Relaxed structures: MgZnO2

In MgZnO2, one Zn atom in 9 was replaced by Al, In or Sn. All runs used one cell of 36 atoms, in which the atoms and the lattice relaxed.

Al substituting for Zn in MgZnO2 (P3m1), 1 in 9, relaxed in r2SCAN (VASP):
{"group": "R3m", "cell": {"a": 9.785, "c": 15.411}, "sites": [["Al", "3a", 0, 0, 0.444], ["Mg", "9b", 0.1105, 0.5553, 0.9466], ["Mg", "9b", 0.1107, 0.2214, 0.9446], ["Mg", "9b", 0.1109, 0.2218, 0.6118], ["O", "3a", 0, 0, 0.3274], ["O", "3a", 0, 0, 0.6464], ["O", "3a", 0, 0, 0.981], ["O", "9b", 0.1007, 0.2014, 0.4801], ["O", "9b", 0.1106, 0.2212, 0.1523], ["O", "9b", 0.1109, 0.5554, 0.483], ["O", "18c", 0.0003, 0.3336, 0.6475], ["Zn", "3a", 0, 0, 0.1093], ["Zn", "3a", 0, 0, 0.7758], ["Zn", "18c", 0.0002, 0.3314, 0.11]]}

In substituting for Zn in MgZnO2 (P3m1), 1 in 9, relaxed in r2SCAN (VASP):
{"group": "R3m", "cell": {"a": 9.854, "c": 15.571}, "sites": [["In", "3a", 0, 0, 0.4463], ["Mg", "9b", 0.1079, 0.5539, 0.2828], ["Mg", "9b", 0.1082, 0.5541, 0.9419], ["Mg", "9b", 0.1111, 0.5555, 0.6115], ["O", "3a", 0, 0, 0.3101], ["O", "3a", 0, 0, 0.6466], ["O", "3a", 0, 0, 0.9803], ["O", "9b", 0.0991, 0.5496, 0.1546], ["O", "9b", 0.1107, 0.2215, 0.8167], ["O", "9b", 0.111, 0.2221, 0.1486], ["O", "18c", 0.002, 0.3349, 0.9817], ["Zn", "3a", 0, 0, 0.1084], ["Zn", "3a", 0, 0, 0.7771], ["Zn", "18c", 0.0039, 0.334, 0.7761]]}

In substituting for Zn in MgZnO2 (P3m1), 1 in 9, relaxed in PBEsol (VASP):
{"group": "R3m", "cell": {"a": 9.872, "c": 15.548}, "sites": [["In", "3a", 0, 0, 0.4469], ["Mg", "9b", 0.1077, 0.5539, 0.2832], ["Mg", "9b", 0.1083, 0.5541, 0.9424], ["Mg", "9b", 0.1111, 0.2222, 0.9448], ["O", "3a", 0, 0, 0.3109], ["O", "3a", 0, 0, 0.6463], ["O", "3a", 0, 0, 0.9803], ["O", "9b", 0.099, 0.5495, 0.1541], ["O", "9b", 0.1107, 0.2214, 0.8159], ["O", "9b", 0.1109, 0.2218, 0.1484], ["O", "18c", 0.0021, 0.3348, 0.9819], ["Zn", "3a", 0, 0, 0.1083], ["Zn", "3a", 0, 0, 0.7766], ["Zn", "18c", 0.004, 0.3345, 0.7762]]}

Sn substituting for Zn in MgZnO2 (P3m1), 1 in 9, relaxed in r2SCAN (VASP):
{"group": "R3m", "cell": {"a": 9.826, "c": 15.716}, "sites": [["Mg", "9b", 0.1068, 0.5534, 0.9372], ["Mg", "9b", 0.1087, 0.5544, 0.2852], ["Mg", "9b", 0.1102, 0.5551, 0.6136], ["O", "3a", 0, 0, 0.2881], ["O", "3a", 0, 0, 0.6512], ["O", "3a", 0, 0, 0.9824], ["O", "9b", 0.0955, 0.5477, 0.1599], ["O", "9b", 0.1062, 0.5531, 0.8114], ["O", "9b", 0.1109, 0.5555, 0.4854], ["O", "18c", 0.0016, 0.3313, 0.3163], ["Sn", "3a", 0, 0, 0.4393], ["Zn", "3a", 0, 0, 0.1117], ["Zn", "3a", 0, 0, 0.7798], ["Zn", "18c", 0.0002, 0.3305, 0.7759]]}

Sn substituting for Zn in MgZnO2 (P3m1), 1 in 9, relaxed in PBEsol (VASP):
{"group": "R3m", "cell": {"a": 9.866, "c": 15.635}, "sites": [["Mg", "9b", 0.1076, 0.5538, 0.9395], ["Mg", "9b", 0.1077, 0.5538, 0.2852], ["Mg", "9b", 0.1104, 0.5552, 0.6118], ["O", "3a", 0, 0, 0.3005], ["O", "3a", 0, 0, 0.6493], ["O", "3a", 0, 0, 0.9805], ["O", "9b", 0.0908, 0.5454, 0.1581], ["O", "9b", 0.11, 0.555, 0.8128], ["O", "9b", 0.1108, 0.5554, 0.483], ["O", "18c", 0.0001, 0.3306, 0.3159], ["Sn", "3a", 0, 0, 0.444], ["Zn", "3a", 0, 0, 0.1086], ["Zn", "3a", 0, 0, 0.7786], ["Zn", "18c", 0.0006, 0.3356, 0.4426]]}
